Computed properties of Al3Ga3N3P2As (Pm)

Al3Ga3N3P2As was modelled from Al6N3P2As (Pm; itself made from AlP by substitution) by making a 1 + 1 superlattice of Al and Ga (010) planes (on the ordered crystal's own axes).

Structure relaxed by r2SCAN in the program VASP. Also run on that structure: the hybrid HSE06 (VASP). Relaxed separately: PBEsol (VASP) and the machine-learned potential SevenNet-0.

Computing times, on virtual CPUs of a shared Intel Xeon server
Method | k-points | One run
r2SCAN (VASP) | 9×5×4 | 3.4 min on 4 CPUs
PBEsol (VASP) | 9×5×4 | 3.2 min on 2 CPUs
MS-PBEl (VASP) | 9×5×4 | 10 min on 1 CPU
SCAN (VASP) | 9×5×4 | 7.7 min on 2 CPUs
HSE06 (VASP) | 10×6×4 | 88 min on 16 CPUs
SevenNet-0 | n/a | under 1 s on 1 CPU
One run is the wall time to compute the 12-atom cell from scratch, at fixed geometry with those k-points, plus any analysis of its bands, orbitals and charges, which differs between methods. HSE06 (VASP) takes its exact exchange from every second k-point along each axis.

The formation energy's elemental references include orthorhombic P. The density of states is a broadened average over interpolated bands, and can be 20% or more from the value at the Fermi level itself.

The crystal is monoclinic (Pm). Its primitive cell in fractional coordinates:
a, b, c = 3.527, 6.112, 8.527 Å; α, β, γ = 91.2°, 90°, 90°
N 0.5 0.8014 0.8947
N 0 0.6685 0.5922
N 0.5 0.5178 0.2627
Ga 0 0.9572 0.9573
Ga 0 0.365 0.6689
Ga 0 0.6471 0.3587
Al 0.5 0.5471 0.0328
Al 0.5 0.7868 0.6697
Al 0.5 0.2206 0.3133
P 0 0.3414 0.9354
P 0.5 0.1589 0.5804
As 0 0.9882 0.2339

At 0 K, SevenNet-0 finds no imaginary vibration in a supercell of 48 atoms.

Property | Method and value
Band gap (eV) | r2SCAN gives 0.10, HSE06 gives 0.53, PBEsol gives 0.00
Formation energy (eV/atom) | r2SCAN gives −0.631, PBEsol gives −0.528, SevenNet-0 gives −0.436
Volume per atom (Å³) | r2SCAN gives 15.32, PBEsol gives 15.24, SevenNet-0 gives 15.98
Bulk modulus (GPa) | SevenNet-0 gives 83
Density of states within 0.4 eV of E_F (states/eV per atom) | PBEsol gives 0.05